Relaxed structures: Ni3CdN

In Ni3CdN, every N atom was replaced by C or P. Each began in the structure of Ni3CdN, and the atoms and the lattice relaxed within its symmetry.

Ni3CdP (Pm-3m), unstable to distortion according to a learned potential, relaxed in PBEsol:
{"group": "Pm-3m", "cell": {"a": 4.13}, "sites": [["Cd", "1a", 0, 0, 0], ["Ni", "3c", 0, 0.5, 0.5], ["P", "1b", 0.5, 0.5, 0.5]]}

Ni3CdC (Pm-3m), held on the lattice of Ni3CdN, spin-polarized, relaxed in PBEsol:
{"group": "Pm-3m", "cell": {"a": 3.797}, "sites": [["C", "1b", 0.5, 0.5, 0.5], ["Cd", "1a", 0, 0, 0], ["Ni", "3c", 0, 0.5, 0.5]]}
